Relaxed structures: HfSn3O8

One point defect at a time was put into HfSn3O8: O vacancy (site 1 of 3); H interstitial. The perfect cell has 24 atoms. Its lattice was held, and the atoms relaxed.

HfSn3O8 (Immm), relaxed in mBEEF (VASP):
{"group": "Immm", "cell": {"a": 6.403, "b": 6.76, "c": 6.785}, "sites": [["Hf", "2d", 0, 0.5, 0], ["O", "4i", 0, 0, 0.1942], ["O", "4j", 0, 0.5, 0.3047], ["O", "8n", 0.2499, 0.3055, 0], ["Sn", "2c", 0, 0, 0.5], ["Sn", "4e", 0.2486, 0.5, 0.5]]}

A neutral O vacancy (site 1 of 3) in HfSn3O8 (Immm), 24-atom cell, relaxed in r2SCAN (our DFT code):
23
Lattice="-6.4165 0 0 0 -6.754 0 0 0 6.7771" pbc="T T T"
O -4.808 -4.691 0.016
O -1.608 -4.691 0.016
Sn -3.208 -3.377 0.007
O -4.808 -2.063 0.016
O -1.608 -2.063 0.016
Sn -4.826 0 0.028
Sn -1.591 0 0.028
O -3.208 0 1.34
O -3.208 -3.377 2.074
O 0 -3.377 2.067
Sn 0 0 3.312
O -4.815 -5.428 3.375
O -1.601 -5.428 3.375
Sn -4.822 -3.377 3.381
Sn -1.595 -3.377 3.381
O -4.815 -1.326 3.375
O -1.601 -1.326 3.375
Hf -3.208 0 3.42
O -3.208 -3.377 4.708
O 0 -3.377 4.696
O 0 0 5.418
O -3.208 0 5.497
Hf 0 -3.377 6.76

A neutral O vacancy (site 1 of 3) in HfSn3O8 (Immm), 24-atom cell, relaxed in PBEsol (our DFT code):
23
Lattice="-6.4297 0 0 0 -6.7591 0 0 0 6.7846" pbc="T T T"
O -4.825 -4.692 0.02
O -1.604 -4.692 0.02
Sn -3.215 -3.38 0.009
O -4.825 -2.067 0.02
O -1.604 -2.067 0.02
Sn -4.83 0 0.024
Sn -1.6 0 0.024
O -3.215 0 1.343
O -3.215 -3.38 2.078
O 0 -3.38 2.067
Sn 0 0 3.319
O -4.817 -5.435 3.375
O -1.613 -5.435 3.375
Sn -4.833 -3.38 3.385
Sn -1.597 -3.38 3.385
O -4.817 -1.324 3.375
O -1.613 -1.324 3.375
Hf -3.215 0 3.42
O -3.215 -3.38 4.714
O 0 -3.38 4.705
O 0 0 5.427
O -3.215 0 5.497
Hf 0 -3.38 6.768

A neutral O vacancy (site 1 of 3) in HfSn3O8 (Immm), 24-atom cell, relaxed in mBEEF (VASP):
23
Lattice="-6.4025 0 0 0 -6.7597 0 0 0 6.7848" pbc="T T T"
O -4.809 -4.69 0.021
O -1.593 -4.69 0.021
Sn -3.201 -3.38 0.012
O -4.809 -2.07 0.021
O -1.593 -2.07 0.021
Sn -4.812 0 0.013
Sn -1.59 0 0.013
O -3.201 0 1.343
O -3.201 -3.38 2.079
O 0 -3.38 2.07
Sn 0 0 3.296
O -4.791 -5.437 3.381
O -1.612 -5.437 3.381
Sn -4.809 -3.38 3.393
Sn -1.593 -3.38 3.393
O -4.791 -1.323 3.381
O -1.612 -1.323 3.381
Hf -3.201 0 3.413
O -3.201 -3.38 4.723
O 0 -3.38 4.718
O 0 0 5.413
O -3.201 0 5.487
Hf 0 -3.38 6.776

A neutral H interstitial in HfSn3O8 (Immm), 24-atom cell, relaxed in r2SCAN (our DFT code):
25
Lattice="-6.4165 0 0 0 -6.754 0 0 0 6.7771" pbc="T T T"
Sn -4.848 -6.715 0.011
Sn -1.633 -6.715 0.011
Hf -0.032 -3.355 0.036
O -4.832 -2.023 0.104
O -1.649 -2.023 0.104
O -0.032 -6.661 1.327
O -3.241 -6.537 1.348
H -3.241 -4.711 1.839
O -3.241 -3.726 1.977
O -0.032 -3.5 2.086
O -4.834 -1.394 3.266
O -1.647 -1.394 3.266
Sn -4.899 -3.436 3.424
Sn -1.582 -3.436 3.424
Hf -3.241 -0.105 3.441
Sn -0.032 -0.039 3.385
O -4.824 -5.478 3.462
O -1.657 -5.478 3.462
O -3.241 -3.283 4.612
O -0.032 -3.317 4.739
O -3.241 -0.087 5.487
O -0.032 -0.079 5.453
Sn -3.241 -3.305 6.628
O -4.837 -4.659 6.676
O -1.644 -4.659 6.676

A neutral H interstitial in HfSn3O8 (Immm), 24-atom cell, relaxed in PBEsol (our DFT code):
25
Lattice="-6.4297 0 0 0 -6.7591 0 0 0 6.7846" pbc="T T T"
Sn -4.858 -6.706 0.02
Sn -1.636 -6.706 0.02
Hf -0.032 -3.332 0.023
O -4.837 -2.017 0.129
O -1.657 -2.017 0.128
O -0.032 -6.645 1.337
O -3.247 -6.467 1.368
H -3.247 -4.792 1.811
O -3.247 -3.777 1.969
O -0.032 -3.519 2.073
O -4.834 -1.396 3.248
O -1.661 -1.397 3.248
Sn -4.907 -3.448 3.415
Sn -1.587 -3.448 3.415
Sn -0.032 -0.049 3.397
O -4.83 -5.495 3.493
O -1.664 -5.495 3.493
Hf -3.247 -0.111 3.462
O -3.247 -3.262 4.613
O -0.032 -3.297 4.735
O -3.247 -0.092 5.504
O -0.032 -0.109 5.469
Sn -3.247 -3.306 6.638
O -4.863 -4.648 6.66
O -1.632 -4.648 6.659
